Relaxed structures: NaBS2

Films of NaBS2 were cut with (010) or (110) faces. Each has the bulk's composition, and bare surfaces. Indices refer to the conventional cell of the ordered crystal (P21/c). The in-plane lattice was held at the bulk's, and all atoms relaxed.

The (010) surface of NaBS2 (P21/c), 8.2 Å film, relaxed in PBEsol (GPAW):
24
Lattice="7.2301 -0.0003 0 -3.4239 10.0956 0 0 0 19.4109" pbc="T T F"
S 5.977 2.606 5.344
B 0.267 2.465 5.943
S 1.929 2.302 6.432
S 3.012 6.49 7.457
Na -1.762 7.592 7.466
Na 5.263 0.932 7.562
S 0.673 8.63 8.008
B 1.816 2.279 8.319
B 1.99 7.483 8.503
S 0.143 2.347 8.988
S 3.393 2.229 9.128
Na 4.456 4.774 9.199
Na -0.871 9.822 10.212
S -1.934 7.276 10.283
S 2.046 7.395 10.423
B 0.087 2.435 10.908
B 3.719 7.326 11.092
S 6 3.582 11.403
Na -0.064 5.98 11.849
Na 3.565 2.544 11.945
S 1.109 1.442 11.954
S 3.832 7.35 12.979
B 2.17 7.513 13.468
S 0.65 7.653 14.067

The (110) surface of NaBS2 (P21/c), 8.5 Å film, relaxed in PBEsol (GPAW):
32
Lattice="10.789 0.0005 0 -2.5509 8.6923 0 0 0 20.9573" pbc="T T F"
S 3.151 1.463 7.472
Na 0.092 3.462 7.55
S 10.176 0.885 7.633
S 8.294 4.453 7.614
Na 5.534 5.043 7.659
S 2.779 4.453 8.061
B 2.901 0.055 8.446
B 8.608 0.556 8.376
Na 8.126 7.096 8.693
S 5.393 7.57 8.694
B 3.094 2.873 8.765
B 7.859 3.541 9.08
S 0.15 7.284 9.195
S 7.473 1.778 9.261
Na 2.927 6.888 9.619
S 3.342 2.197 10.433
S 7.447 4.658 10.524
Na 5.311 8.658 11.338
S 3.316 5.076 11.697
S 8.089 8.263 11.763
B 2.93 3.313 11.877
B 7.695 3.982 12.192
S 2.845 7.976 12.263
Na 0.113 8.451 12.264
B 7.889 6.8 12.512
B 2.182 6.299 12.581
S 8.011 2.401 12.896
Na 5.256 1.811 13.298
S 2.495 2.401 13.344
S 0.613 5.97 13.324
Na -0.092 3.392 13.408
S 7.639 5.391 13.486
